Relaxed structures: BeGeN2

In BeGeN2, every Ge atom was replaced by C or Pb. Each began in the structure of BeGeN2, and the atoms and the lattice relaxed within its symmetry.

BeGeN2 (I-42d), relaxed in HSE06 (VASP):
{"group": "I-42d", "cell": {"a": 4.164, "c": 8.416}, "sites": [["Be", "4a", 0, 0, 0], ["Ge", "4b", 0, 0, 0.5], ["N", "8d", 0.2329, 0.75, 0.125]]}

BeGeN2 (I-42d), relaxed in PBEsol (Quantum ESPRESSO):
{"group": "I-42d", "cell": {"a": 4.176, "c": 8.434}, "sites": [["Be", "4a", 0, 0, 0], ["Ge", "4b", 0, 0, 0.5], ["N", "8d", 0.2301, 0.75, 0.125]]}

BeGeN2 (I-42d), relaxed in LDA (ABINIT):
{"group": "I-42d", "cell": {"a": 4.139, "c": 8.362}, "sites": [["Be", "4a", 0, 0, 0], ["Ge", "4b", 0, 0, 0.5], ["N", "8d", 0.2298, 0.75, 0.125]]}

BeGeN2 (I-42d), relaxed in MS0 (VASP):
{"group": "I-42d", "cell": {"a": 4.163, "c": 8.406}, "sites": [["Be", "4a", 0, 0, 0], ["Ge", "4b", 0, 0, 0.5], ["N", "8d", 0.2315, 0.75, 0.125]]}

BeGeN2 (I-42d), relaxed in HSE03 (VASP):
{"group": "I-42d", "cell": {"a": 4.167, "c": 8.42}, "sites": [["Be", "4a", 0, 0, 0], ["Ge", "4b", 0, 0, 0.5], ["N", "8d", 0.2327, 0.75, 0.125]]}

BeCN2 (I-42d), relaxed in HSE06 (VASP):
{"group": "I-42d", "cell": {"a": 3.734, "c": 6.918}, "sites": [["Be", "4a", 0, 0, 0], ["C", "4b", 0, 0, 0.5], ["N", "8d", 0.2035, 0.75, 0.625]]}

BeCN2 (I-42d), relaxed in PBEsol (Quantum ESPRESSO):
{"group": "I-42d", "cell": {"a": 3.748, "c": 6.933}, "sites": [["Be", "4a", 0, 0, 0], ["C", "4b", 0, 0, 0.5], ["N", "8d", 0.2035, 0.75, 0.625]]}

BeCN2 (I-42d), relaxed in r2SCAN (VASP):
{"group": "I-42d", "cell": {"a": 3.752, "c": 6.959}, "sites": [["Be", "4a", 0, 0, 0], ["C", "4b", 0, 0, 0.5], ["N", "8d", 0.2051, 0.75, 0.625]]}

BeCN2 (I-42d), relaxed in LDA (ABINIT):
{"group": "I-42d", "cell": {"a": 3.715, "c": 6.9}, "sites": [["Be", "4a", 0, 0, 0], ["C", "4b", 0, 0, 0.5], ["N", "8d", 0.2047, 0.75, 0.625]]}

BeCN2 (I-42d), relaxed in MS0 (VASP):
{"group": "I-42d", "cell": {"a": 3.74, "c": 6.959}, "sites": [["Be", "4a", 0, 0, 0], ["C", "4b", 0, 0, 0.5], ["N", "8d", 0.2058, 0.75, 0.625]]}

BeCN2 (I-42d), relaxed in HSE03 (VASP):
{"group": "I-42d", "cell": {"a": 3.736, "c": 6.921}, "sites": [["Be", "4a", 0, 0, 0], ["C", "4b", 0, 0, 0.5], ["N", "8d", 0.2036, 0.75, 0.625]]}

BePbN2 (I-42d), relaxed in PBEsol (Quantum ESPRESSO):
{"group": "I-42d", "cell": {"a": 4.548, "c": 9.09}, "sites": [["Be", "4a", 0, 0, 0], ["N", "8d", 0.1733, 0.75, 0.125], ["Pb", "4b", 0, 0, 0.5]]}

BePbN2 (I-42d), relaxed in r2SCAN (VASP):
{"group": "I-42d", "cell": {"a": 4.573, "c": 9.118}, "sites": [["Be", "4a", 0, 0, 0], ["N", "8d", 0.1745, 0.75, 0.125], ["Pb", "4b", 0, 0, 0.5]]}

BePbN2 (I-42d), relaxed in LDA (ABINIT):
{"group": "I-42d", "cell": {"a": 4.517, "c": 9.008}, "sites": [["Be", "4a", 0, 0, 0], ["N", "8d", 0.1714, 0.75, 0.125], ["Pb", "4b", 0, 0, 0.5]]}

BePbN2 (I-42d), relaxed in MS0 (VASP):
{"group": "I-42d", "cell": {"a": 4.569, "c": 9.07}, "sites": [["Be", "4a", 0, 0, 0], ["N", "8d", 0.1712, 0.75, 0.125], ["Pb", "4b", 0, 0, 0.5]]}

BePbN2 (I-42d), relaxed in HSE03 (VASP):
{"group": "I-42d", "cell": {"a": 4.545, "c": 9.091}, "sites": [["Be", "4a", 0, 0, 0], ["N", "8d", 0.1781, 0.75, 0.125], ["Pb", "4b", 0, 0, 0.5]]}

BePbN2 (I-42d), held on the lattice of BeGeN2, relaxed in HSE06 (VASP):
{"group": "I-42d", "cell": {"a": 4.164, "c": 8.416}, "sites": [["Be", "4a", 0, 0, 0], ["N", "8d", 0.161, 0.75, 0.125], ["Pb", "4b", 0, 0, 0.5]]}

BePbN2 (I-42d), held on the lattice of BeGeN2, relaxed in PBEsol (Quantum ESPRESSO):
{"group": "I-42d", "cell": {"a": 4.176, "c": 8.434}, "sites": [["Be", "4a", 0, 0, 0], ["N", "8d", 0.1572, 0.75, 0.125], ["Pb", "4b", 0, 0, 0.5]]}

BePbN2 (I-42d), held on the lattice of BeGeN2, relaxed in r2SCAN (VASP):
{"group": "I-42d", "cell": {"a": 4.182, "c": 8.439}, "sites": [["Be", "4a", 0, 0, 0], ["N", "8d", 0.1577, 0.75, 0.125], ["Pb", "4b", 0, 0, 0.5]]}

BePbN2 (I-42d), held on the lattice of BeGeN2, relaxed in LDA (ABINIT):
{"group": "I-42d", "cell": {"a": 4.139, "c": 8.362}, "sites": [["Be", "4a", 0, 0, 0], ["N", "8d", 0.1546, 0.75, 0.125], ["Pb", "4b", 0, 0, 0.5]]}

BePbN2 (I-42d), held on the lattice of BeGeN2, relaxed in MS0 (VASP):
{"group": "I-42d", "cell": {"a": 4.162, "c": 8.406}, "sites": [["Be", "4a", 0, 0, 0], ["N", "8d", 0.1545, 0.75, 0.125], ["Pb", "4b", 0, 0, 0.5]]}

BePbN2 (I-42d), held on the lattice of BeGeN2, relaxed in HSE03 (VASP):
{"group": "I-42d", "cell": {"a": 4.167, "c": 8.42}, "sites": [["Be", "4a", 0, 0, 0], ["N", "8d", 0.1606, 0.75, 0.125], ["Pb", "4b", 0, 0, 0.5]]}
